Relaxed structures: YIrBi

Films of YIrBi with (10-10) faces were cut to different thicknesses. Each has the bulk's composition, and bare surfaces. Indices refer to the conventional cell of the ordered crystal (P-62m). The in-plane lattice was held at the bulk's, and all atoms relaxed.

YIrBi (P-62m), relaxed in PBEsol:
{"group": "P-62m", "cell": {"a": 7.569, "c": 3.965}, "sites": [["Bi", "3g", 0, 0.734, 0.5], ["Ir", "1a", 0, 0, 0], ["Ir", "2d", "1/3", "2/3", 0.5], ["Y", "3f", 0, 0.3992, 0]]}

The (10-10) surface of YIrBi (P-62m), 6.6 Å film, relaxed in r2SCAN:
9
Lattice="7.6123 0 0 0 4.0168 0 0 0 18.2345" pbc="T T F"
Y 5.606 0 6.634
Bi 2.781 2.008 7.137
Ir 7.506 2.008 7.242
Y 0.804 0 9.117
Ir 3.704 0 9.117
Bi 5.573 2.008 9.117
Ir 7.506 2.008 10.993
Bi 2.781 2.008 11.097
Y 5.606 0 11.601

The (10-10) surface of YIrBi (P-62m), 6.6 Å film, relaxed in PBEsol:
9
Lattice="7.5688 0 0 0 3.9649 0 0 0 18.2345" pbc="T T F"
Y 5.579 0 6.642
Bi 2.767 1.982 7.149
Ir 7.476 1.982 7.241
Y 0.778 0 9.117
Ir 3.664 0 9.117
Bi 5.54 1.982 9.117
Ir 7.476 1.982 10.993
Bi 2.767 1.982 11.085
Y 5.579 0 11.593

The (10-10) surface of YIrBi (P-62m), 13.1 Å film, relaxed in r2SCAN:
18
Lattice="7.6123 0 0 0 4.0168 0 0 0 24.7896" pbc="T T F"
Y 5.632 0 6.689
Bi 2.804 2.008 7.089
Ir 7.557 2.008 7.217
Y 0.791 0 9.081
Ir 3.781 0 9.068
Bi 5.737 2.008 9.222
Bi 2.743 2.008 10.81
Ir 7.578 2.008 11.332
Y 5.244 0 11.788
Y 1.438 0 13.001
Ir 3.772 2.008 13.458
Bi 6.549 2.008 13.979
Bi 1.93 2.008 15.567
Y 4.597 0 15.708
Ir 7.587 0 15.722
Ir 3.751 2.008 17.573
Bi 6.61 2.008 17.701
Y 1.826 0 18.101

The (10-10) surface of YIrBi (P-62m), 13.1 Å film, relaxed in PBEsol:
18
Lattice="7.5688 0 0 0 3.9649 0 0 0 24.7896" pbc="T T F"
Y 5.615 0 6.713
Bi 2.796 1.982 7.122
Ir 7.526 1.982 7.242
Y 0.77 0 9.104
Ir 3.747 0 9.078
Bi 5.698 1.982 9.239
Bi 2.727 1.982 10.809
Ir 7.53 1.982 11.344
Y 5.219 0 11.796
Y 1.435 0 12.993
Ir 3.746 1.982 13.446
Bi 6.511 1.982 13.981
Bi 1.913 1.982 15.55
Y 4.554 0 15.686
Ir 7.532 0 15.711
Ir 3.742 1.982 17.547
Bi 6.58 1.982 17.668
Y 1.83 0 18.077

The (10-10) surface of YIrBi (P-62m), 19.7 Å film, relaxed in r2SCAN:
27
Lattice="7.6123 0 0 0 4.0168 0 0 0 31.3447" pbc="T T F"
Y 5.657 0 6.662
Bi 2.825 2.008 7.065
Ir 7.58 2.008 7.196
Ir 3.8 0 9.049
Y 0.811 0 9.067
Bi 5.751 2.008 9.194
Bi 2.756 2.008 10.801
Ir 7.59 2.008 11.3
Y 5.253 0 11.749
Y 1.485 0 13.031
Ir 3.77 2.008 13.467
Bi 6.564 2.008 13.918
Y 4.541 0 15.672
Ir 7.571 0 15.672
Bi 2.001 2.008 15.672
Bi 6.564 2.008 17.427
Ir 3.77 2.008 17.878
Y 1.485 0 18.314
Y 5.253 0 19.596
Ir 7.59 2.008 20.044
Bi 2.756 2.008 20.544
Bi 5.751 2.008 22.15
Y 0.811 0 22.277
Ir 3.8 0 22.296
Ir 7.58 2.008 24.148
Bi 2.825 2.008 24.279
Y 5.657 0 24.683

The (10-10) surface of YIrBi (P-62m), 19.7 Å film, relaxed in PBEsol:
27
Lattice="7.5688 0 0 0 3.9649 0 0 0 31.3447" pbc="T T F"
Y 5.639 0 6.705
Bi 2.818 1.982 7.118
Ir 7.55 1.982 7.241
Y 0.791 0 9.109
Ir 3.765 0 9.079
Bi 5.711 1.982 9.231
Bi 2.742 1.982 10.82
Ir 7.546 1.982 11.327
Y 5.226 0 11.777
Y 1.481 0 13.04
Ir 3.745 1.982 13.479
Bi 6.528 1.982 13.935
Y 4.506 0 15.672
Ir 7.528 0 15.672
Bi 1.981 1.982 15.672
Bi 6.528 1.982 17.41
Ir 3.745 1.982 17.866
Y 1.481 0 18.305
Y 5.226 0 19.568
Ir 7.546 1.982 20.017
Bi 2.742 1.982 20.525
Bi 5.711 1.982 22.114
Y 0.791 0 22.236
Ir 3.765 0 22.266
Ir 7.55 1.982 24.104
Bi 2.818 1.982 24.227
Y 5.639 0 24.64
